Relaxed structures: OsIrS4

Hydrostatic pressure was applied to OsIrS4. The atoms and the lattice relaxed at each pressure.

OsIrS4 (P2/m), at 0.5 GPa, relaxed in rVV10:
{"group": "P2/m", "cell": {"a": 4.995, "b": 3.525, "c": 6.193, "beta": 90.1}, "sites": [["Ir", "1a", 0, 0, 0], ["Os", "1f", 0, 0.5, 0.5], ["S", "2m", 0.2519, 0, 0.6687], ["S", "2n", 0.2494, 0.5, 0.1705]]}

OsIrS4 (P2/m), at 1 GPa, relaxed in rVV10:
{"group": "P2/m", "cell": {"a": 4.97, "b": 3.52, "c": 6.186, "beta": 90.08}, "sites": [["Ir", "1a", 0, 0, 0], ["Os", "1f", 0, 0.5, 0.5], ["S", "2m", 0.2534, 0, 0.6687], ["S", "2n", 0.2508, 0.5, 0.1705]]}

OsIrS4 (P2/m), at 1.5 GPa, relaxed in rVV10:
{"group": "P2/m", "cell": {"a": 4.945, "b": 3.515, "c": 6.179, "beta": 90.08}, "sites": [["Ir", "1a", 0, 0, 0], ["Os", "1f", 0, 0.5, 0.5], ["S", "2m", 0.2547, 0, 0.6688], ["S", "2n", 0.2522, 0.5, 0.1706]]}
